Relaxed structures: Ga7N2P2As3

Shear strain was applied to Ga7N2P2As3 between [0001] and [1-100]. The strain is the decrease of the right angle between them, in hundredths of a radian. Indices refer to the conventional cell of the ordered crystal (R3m). Only the atoms relaxed in the strained cells.

Ga7N2P2As3 (R3m), relaxed in r2SCAN (VASP):
{"group": "R3m", "cell": {"a": 3.752, "c": 64.396}, "sites": [["As", "3a", 0, 0, 0.3202], ["As", "3a", 0, 0, 0.4607], ["As", "3a", 0, 0, 0.8956], ["Ga", "3a", 0, 0, 0.0015], ["Ga", "3a", 0, 0, 0.1419], ["Ga", "3a", 0, 0, 0.2825], ["Ga", "3a", 0, 0, 0.4228], ["Ga", "3a", 0, 0, 0.5775], ["Ga", "3a", 0, 0, 0.7177], ["Ga", "3a", 0, 0, 0.8578], ["N", "3a", 0, 0, 0.6077], ["N", "3a", 0, 0, 0.7481], ["P", "3a", 0, 0, 0.0378], ["P", "3a", 0, 0, 0.1783]]}

Ga7N2P2As3 (R3m), relaxed in PBEsol (VASP):
{"group": "R3m", "cell": {"a": 3.739, "c": 64.508}, "sites": [["As", "3a", 0, 0, 0.3201], ["As", "3a", 0, 0, 0.4605], ["As", "3a", 0, 0, 0.8955], ["Ga", "3a", 0, 0, 0.0018], ["Ga", "3a", 0, 0, 0.142], ["Ga", "3a", 0, 0, 0.2821], ["Ga", "3a", 0, 0, 0.4226], ["Ga", "3a", 0, 0, 0.5776], ["Ga", "3a", 0, 0, 0.7179], ["Ga", "3a", 0, 0, 0.8578], ["N", "3a", 0, 0, 0.6077], ["N", "3a", 0, 0, 0.7482], ["P", "3a", 0, 0, 0.0379], ["P", "3a", 0, 0, 0.1782]]}

Ga7N2P2As3 (R3m), +1.2% shear strain between [0001] and [1-100], relaxed in r2SCAN (VASP):
{"group": "Cm", "cell": {"a": 6.499, "b": 3.752, "c": 21.549, "beta": 95.08}, "sites": [["As", "2a", 0.0393, 0.5, 0.618], ["As", "2a", 0.1031, 0, 0.3132], ["As", "2a", 0.1782, 0.5, 0.0393], ["Ga", "2a", 0.0777, 0.5, 0.7317], ["Ga", "2a", 0.144, 0, 0.4265], ["Ga", "2a", 0.2166, 0.5, 0.1526], ["Ga", "2a", 0.282, 0, 0.847], ["Ga", "2a", 0.3593, 0.5, 0.5743], ["Ga", "2a", 0.4222, 0, 0.2676], ["Ga", "2a", 0.4981, 0.5, 0.9954], ["N", "2a", 0.2532, 0, 0.7557], ["N", "2a", 0.3927, 0, 0.1769], ["P", "2a", 0.3225, 0.5, 0.4651], ["P", "2a", 0.461, 0.5, 0.8866]]}

Ga7N2P2As3 (R3m), +1.2% shear strain between [0001] and [1-100], relaxed in PBEsol (VASP):
{"group": "Cm", "cell": {"a": 6.476, "b": 3.739, "c": 21.585, "beta": 95.05}, "sites": [["As", "2a", 0.0389, 0.5, 0.6184], ["As", "2a", 0.103, 0, 0.3135], ["As", "2a", 0.179, 0.5, 0.0398], ["Ga", "2a", 0.0779, 0.5, 0.7323], ["Ga", "2a", 0.1432, 0, 0.4265], ["Ga", "2a", 0.2182, 0.5, 0.1537], ["Ga", "2a", 0.2818, 0, 0.8462], ["Ga", "2a", 0.3587, 0.5, 0.574], ["Ga", "2a", 0.4221, 0, 0.2672], ["Ga", "2a", 0.4985, 0.5, 0.9945], ["N", "2a", 0.253, 0, 0.7555], ["N", "2a", 0.3933, 0, 0.1768], ["P", "2a", 0.3216, 0.5, 0.4653], ["P", "2a", 0.4609, 0.5, 0.8863]]}

Ga7N2P2As3 (R3m), +2.4% shear strain between [0001] and [1-100], relaxed in r2SCAN (VASP):
{"group": "Cm", "cell": {"a": 6.499, "b": 3.752, "c": 21.524, "beta": 94.4}, "sites": [["As", "2a", 0.0383, 0.5, 0.618], ["As", "2a", 0.1017, 0, 0.3132], ["As", "2a", 0.1778, 0.5, 0.0393], ["Ga", "2a", 0.0778, 0.5, 0.7317], ["Ga", "2a", 0.1449, 0, 0.4265], ["Ga", "2a", 0.2172, 0.5, 0.1526], ["Ga", "2a", 0.2818, 0, 0.847], ["Ga", "2a", 0.3594, 0.5, 0.5743], ["Ga", "2a", 0.4219, 0, 0.2677], ["Ga", "2a", 0.4989, 0.5, 0.9954], ["N", "2a", 0.2541, 0, 0.7557], ["N", "2a", 0.3939, 0, 0.1769], ["P", "2a", 0.3223, 0.5, 0.4651], ["P", "2a", 0.4599, 0.5, 0.8866]]}

Ga7N2P2As3 (R3m), +2.4% shear strain between [0001] and [1-100], relaxed in PBEsol (VASP):
{"group": "Cm", "cell": {"a": 6.476, "b": 3.739, "c": 21.561, "beta": 94.37}, "sites": [["As", "2a", 0.0382, 0.5, 0.6184], ["As", "2a", 0.1014, 0, 0.3136], ["As", "2a", 0.1779, 0.5, 0.0398], ["Ga", "2a", 0.0787, 0.5, 0.7323], ["Ga", "2a", 0.1445, 0, 0.4265], ["Ga", "2a", 0.2186, 0.5, 0.1537], ["Ga", "2a", 0.2814, 0, 0.8462], ["Ga", "2a", 0.3593, 0.5, 0.574], ["Ga", "2a", 0.4216, 0, 0.2672], ["Ga", "2a", 0.4986, 0.5, 0.9945], ["N", "2a", 0.2543, 0, 0.7555], ["N", "2a", 0.3942, 0, 0.1768], ["P", "2a", 0.3219, 0.5, 0.4652], ["P", "2a", 0.4595, 0.5, 0.8863]]}

Ga7N2P2As3 (R3m), +3.6% shear strain between [0001] and [1-100], relaxed in r2SCAN (VASP):
{"group": "Cm", "cell": {"a": 6.5, "b": 3.752, "c": 21.5, "beta": 93.72}, "sites": [["As", "2a", 0.0372, 0.5, 0.618], ["As", "2a", 0.1005, 0, 0.3133], ["As", "2a", 0.1775, 0.5, 0.0393], ["Ga", "2a", 0.0783, 0.5, 0.7317], ["Ga", "2a", 0.145, 0, 0.4265], ["Ga", "2a", 0.2177, 0.5, 0.1526], ["Ga", "2a", 0.2818, 0, 0.847], ["Ga", "2a", 0.3595, 0.5, 0.5743], ["Ga", "2a", 0.4218, 0, 0.2677], ["Ga", "2a", 0.4998, 0.5, 0.9954], ["N", "2a", 0.2555, 0, 0.7557], ["N", "2a", 0.3949, 0, 0.1769], ["P", "2a", 0.3215, 0.5, 0.4651], ["P", "2a", 0.459, 0.5, 0.8866]]}

Ga7N2P2As3 (R3m), +3.6% shear strain between [0001] and [1-100], relaxed in PBEsol (VASP):
{"group": "Cm", "cell": {"a": 6.477, "b": 3.739, "c": 21.537, "beta": 93.69}, "sites": [["As", "2a", 0.0376, 0.5, 0.6185], ["As", "2a", 0.0996, 0, 0.3136], ["As", "2a", 0.177, 0.5, 0.0398], ["Ga", "2a", 0.0795, 0.5, 0.7323], ["Ga", "2a", 0.1458, 0, 0.4264], ["Ga", "2a", 0.2189, 0.5, 0.1537], ["Ga", "2a", 0.2812, 0, 0.8462], ["Ga", "2a", 0.3599, 0.5, 0.574], ["Ga", "2a", 0.4209, 0, 0.2672], ["Ga", "2a", 0.4991, 0.5, 0.9945], ["N", "2a", 0.2553, 0, 0.7555], ["N", "2a", 0.3948, 0, 0.1768], ["P", "2a", 0.3221, 0.5, 0.4652], ["P", "2a", 0.4583, 0.5, 0.8863]]}
